Relaxed structures: Ti4Pd

In Ti4Pd, every Pd atom was replaced by Cu, Zn or Ag. Each began in the structure of Ti4Pd, and the atoms and the lattice relaxed within its symmetry.

Ti4Pd (I4/mmm), relaxed in optB86b-vdW (VASP):
{"group": "I4/mmm", "cell": {"a": 3.085, "c": 16.997}, "sites": [["Pd", "2a", 0, 0, 0], ["Ti", "4e", 0, 0, 0.1967], ["Ti", "4e", 0, 0, 0.4039]]}

Ti4Pd (I4/mmm), relaxed in rMS-RPBEl (VASP):
{"group": "I4/mmm", "cell": {"a": 3.068, "c": 17.683}, "sites": [["Pd", "2a", 0, 0, 0], ["Ti", "4e", 0, 0, 0.1952], ["Ti", "4e", 0, 0, 0.406]]}

Ti4Cu (I4/mmm), relaxed in PBEsol (our DFT code):
{"group": "I4/mmm", "cell": {"a": 2.857, "c": 19.024}, "sites": [["Cu", "2a", 0, 0, 0], ["Ti", "4e", 0, 0, 0.1956], ["Ti", "4e", 0, 0, 0.4081]]}

Ti4Cu (I4/mmm), relaxed in r2SCAN+SOC (our DFT code):
{"group": "I4/mmm", "cell": {"a": 2.897, "c": 19.157}, "sites": [["Cu", "2a", 0, 0, 0], ["Ti", "4e", 0, 0, 0.1941], ["Ti", "4e", 0, 0, 0.4089]]}

Ti4Cu (I4/mmm), relaxed in HSE06 (our DFT code):
{"group": "I4/mmm", "cell": {"a": 2.898, "c": 19.274}, "sites": [["Cu", "2a", 0, 0, 0], ["Ti", "4e", 0, 0, 0.1916], ["Ti", "4e", 0, 0, 0.4079]]}

Ti4Zn (I4/mmm), relaxed in r2SCAN+SOC (our DFT code):
{"group": "I4/mmm", "cell": {"a": 2.892, "c": 19.814}, "sites": [["Ti", "4e", 0, 0, 0.1971], ["Ti", "4e", 0, 0, 0.405], ["Zn", "2a", 0, 0, 0]]}

Ti4Ag (I4/mmm), relaxed in optB86b-vdW (VASP):
{"group": "I4/mmm", "cell": {"a": 2.88, "c": 20.253}, "sites": [["Ag", "2a", 0, 0, 0], ["Ti", "4e", 0, 0, 0.1994], ["Ti", "4e", 0, 0, 0.3975]]}

Ti4Ag (I4/mmm), relaxed in r2SCAN+SOC (our DFT code):
{"group": "I4/mmm", "cell": {"a": 2.91, "c": 20.299}, "sites": [["Ag", "2a", 0, 0, 0], ["Ti", "4e", 0, 0, 0.1979], ["Ti", "4e", 0, 0, 0.3984]]}

Ti4Ag (I4/mmm), relaxed in rMS-RPBEl (VASP):
{"group": "I4/mmm", "cell": {"a": 2.927, "c": 20.228}, "sites": [["Ag", "2a", 0, 0, 0], ["Ti", "4e", 0, 0, 0.1971], ["Ti", "4e", 0, 0, 0.3997]]}

Ti4Ag (I4/mmm), relaxed in HSE06 (our DFT code):
{"group": "I4/mmm", "cell": {"a": 2.92, "c": 20.236}, "sites": [["Ag", "2a", 0, 0, 0], ["Ti", "4e", 0, 0, 0.1962], ["Ti", "4e", 0, 0, 0.3974]]}
